Relaxed structures: SrCuSn2

The outermost plane of Sn on both faces of a (001) film of SrCuSn2 was replaced by Al, Ge or Pb. The film has 16 atoms in its cell. They relaxed, at the in-plane lattice that an earlier step gave it.

A (001) film of SrCuSn2, about 9 Å thick, relaxed in PBEsol:
16
Lattice="9.8937 0.0001 0 -1.0409 4.4172 0 0 0 19.7812" pbc="T T F"
Sn 8.701 2.05 6.21
Sr 2.099 0.495 6.51
Sn 4.282 3.34 6.491
Cu 6.256 1.474 6.724
Sn 4.677 1.102 8.728
Sn 0.195 2.377 8.666
Cu 2.74 2.977 8.777
Sr 6.895 3.956 8.779
Sr 1.958 0.461 11.002
Cu 6.113 1.44 11.004
Sn 8.657 2.04 11.116
Sn 4.176 3.315 11.053
Cu 2.597 2.943 13.057
Sn 4.571 1.077 13.29
Sr 6.754 3.923 13.271
Sn 0.152 2.367 13.571

A (001) film of SrCuSn2, about 9 Å thick, relaxed in r2SCAN:
16
Lattice="9.8937 0.0001 0 -1.0409 4.4172 0 0 0 19.7812" pbc="T T F"
Sn 8.729 2.057 6.189
Sr 2.093 0.493 6.435
Sn 4.264 3.336 6.463
Cu 6.275 1.479 6.674
Sn 4.693 1.106 8.687
Sn 0.201 2.379 8.66
Cu 2.752 2.98 8.784
Sr 6.899 3.957 8.761
Sr 1.954 0.46 11.021
Cu 6.101 1.438 10.997
Sn 8.652 2.039 11.121
Sn 4.16 3.311 11.094
Cu 2.578 2.939 13.107
Sn 4.589 1.081 13.318
Sr 6.76 3.924 13.346
Sn 0.124 2.361 13.592

A (001) film of SrCuSn2, about 9 Å thick, with Al for the outermost Sn, relaxed in PBEsol:
16
Lattice="9.8937 0.0001 0 -1.0409 4.4172 0 0 0 20.3575" pbc="T T F"
Al 8.507 2.005 6.717
Sn 4.339 3.354 6.774
Sr 2.195 0.517 6.862
Cu 6.203 1.462 6.958
Sn 0.175 2.372 8.851
Sn 4.712 1.11 9.044
Cu 2.739 2.977 9.028
Sr 6.894 3.956 9.181
Sr 1.959 0.462 11.177
Cu 6.113 1.441 11.329
Sn 4.141 3.307 11.313
Sn 8.678 2.045 11.507
Cu 2.65 2.956 13.4
Sr 6.658 3.9 13.495
Sn 4.514 1.064 13.583
Al 0.346 2.413 13.641

A (001) film of SrCuSn2, about 9 Å thick, with Al for the outermost Sn, relaxed in r2SCAN:
16
Lattice="9.8937 0.0001 0 -1.0409 4.4172 0 0 0 20.3575" pbc="T T F"
Al 8.549 2.015 6.66
Sn 4.354 3.357 6.743
Sr 2.193 0.517 6.787
Cu 6.248 1.472 6.918
Sn 0.172 2.372 8.816
Sn 4.735 1.116 9.002
Cu 2.752 2.98 9.029
Sr 6.912 3.96 9.183
Sr 1.941 0.457 11.175
Cu 6.101 1.438 11.328
Sn 4.118 3.302 11.355
Sn 8.681 2.046 11.542
Cu 2.605 2.945 13.44
Sn 4.499 1.06 13.614
Sr 6.66 3.901 13.571
Al 0.304 2.403 13.697

A (001) film of SrCuSn2, about 9 Å thick, with Ge for the outermost Sn, relaxed in PBEsol:
16
Lattice="9.8937 0.0001 0 -1.0409 4.4172 0 0 0 20.3575" pbc="T T F"
Ge 8.738 2.059 6.735
Sr 1.978 0.466 6.802
Sn 4.28 3.34 6.777
Cu 6.434 1.516 7.058
Sn 4.716 1.111 8.97
Sn 0.2 2.378 8.955
Cu 2.759 2.981 9.058
Sr 6.924 3.963 9.054
Sr 1.929 0.455 11.304
Cu 6.094 1.436 11.299
Sn 8.652 2.039 11.402
Sn 4.137 3.306 11.387
Cu 2.419 2.901 13.299
Sn 4.573 1.078 13.58
Ge 0.114 2.358 13.622
Sr 6.874 3.951 13.556

A (001) film of SrCuSn2, about 9 Å thick, with Ge for the outermost Sn, relaxed in r2SCAN:
16
Lattice="9.8937 0.0001 0 -1.0409 4.4172 0 0 0 20.3575" pbc="T T F"
Sr 1.955 0.461 6.723
Ge 8.765 2.065 6.726
Sn 4.249 3.332 6.752
Cu 6.45 1.52 7.005
Sn 4.729 1.114 8.932
Sn 0.205 2.38 8.948
Sr 6.923 3.962 9.031
Cu 2.77 2.984 9.064
Sr 1.93 0.455 11.326
Cu 6.082 1.433 11.293
Sn 8.647 2.038 11.409
Sn 4.124 3.303 11.426
Cu 2.403 2.898 13.353
Sn 4.604 1.085 13.605
Ge 0.088 2.352 13.632
Sr 6.898 3.957 13.634

A (001) film of SrCuSn2, about 9 Å thick, with Pb for the outermost Sn, relaxed in PBEsol:
16
Lattice="9.8937 0.0001 0 -1.0409 4.4172 0 0 0 20.3575" pbc="T T F"
Pb 8.665 2.042 6.375
Sr 2.143 0.505 6.827
Sn 4.28 3.34 6.781
Cu 6.178 1.456 7.005
Sn 0.177 2.373 8.941
Sn 4.662 1.099 9.046
Cu 2.722 2.973 9.066
Sr 6.888 3.954 9.074
Sr 1.965 0.463 11.283
Cu 6.131 1.445 11.291
Sn 4.191 3.319 11.312
Sn 8.676 2.044 11.417
Cu 2.675 2.962 13.353
Sr 6.71 3.912 13.53
Sn 4.572 1.077 13.577
Pb 0.188 2.376 13.982

A (001) film of SrCuSn2, about 9 Å thick, with Pb for the outermost Sn, relaxed in r2SCAN:
16
Lattice="9.8937 0.0001 0 -1.0409 4.4172 0 0 0 20.3575" pbc="T T F"
Pb 8.694 2.049 6.349
Sr 2.134 0.503 6.756
Sn 4.27 3.338 6.751
Cu 6.204 1.462 6.959
Sn 0.184 2.374 8.938
Sn 4.679 1.103 9.002
Cu 2.734 2.976 9.075
Sr 6.894 3.956 9.058
Sr 1.959 0.462 11.299
Cu 6.118 1.442 11.283
Sn 8.669 2.043 11.419
Sn 4.174 3.315 11.356
Cu 2.649 2.955 13.398
Sn 4.582 1.08 13.606
Sr 6.719 3.914 13.602
Pb 0.158 2.369 14.009
